Ca2AsBr (R-3m)

Ca2AsBr was built from Ca2AsI (R-3m) by replacing I by Br.

Method
Structure relaxed by PBEsol in the program VASP. Also run on that structure: the hybrid HSE06@PBE (GPAW). Relaxed separately: the machine-learned potential PET-OMAD-S.

Computing times, on virtual CPUs of a shared Intel Xeon server
Method | k-points | One run
PBEsol (VASP) | 8×8×8 | not given
HSE06@PBE (GPAW) | 4×4×4 | 2.3 min on 2 CPUs
PET-OMAD-S | n/a | under 1 s on 1 CPU
One run is the wall time to compute the 4-atom cell from scratch, at fixed geometry with those k-points, plus any analysis of its bands, orbitals and charges, which differs between methods.

The formation energy's elemental references include the Br2 molecule. For the thermal conductivity, force constants were fitted to randomly displaced supercells, with k-meshes of their own, for the phonons' Boltzmann equation with three-phonon, four-phonon and isotope scattering. The crystal is perfect, ordered and at its 0 K volume, and conduction by electrons is left out. With PBEsol, half of 51 measured crystals came within a fifth and nine in ten within a factor of 1.7, not counting the softest and most anharmonic, for which no value is given. Heat that tunnels between modes is added, by Wigner's formula. For soft crystals, as here, the conductivity has typically come out a fifth too low. A learned potential lacks long-range dipole forces, and is typically 10 to 25% from DFT.

Structure
The crystal is trigonal (R-3m). Its primitive cell in fractional coordinates:
a, b, c = 4.268, 4.268, 7.377 Å; α, β, γ = 106.81°, 106.81°, 60°
Ca 0.2369 0.2369 0.7106
Ca 0.7631 0.7631 0.2894
As 0.5 0.5 0.5
Br 0 0 0

Properties
Property | PBEsol | HSE06@PBE | PET-OMAD-S
Band gap (eV) | 1.30 | 2.21 | n/a
Formation energy (eV/atom) | −1.617 | n/a | −1.621
Volume per atom (Å³) | 27.42 | n/a | 27.35
Mean lattice thermal conductivity at 300 K (W/(m K)) | 1.62 | n/a | 1.53

In PBEsol the gap is indirect; the valence edge is mainly As p; the conduction edge is mainly Ca d. GLLB-SC in the program GPAW has no result, as it didn't converge within the allowed steps.

Stability
At 0 K, PBEsol finds no imaginary vibration at the zone centre.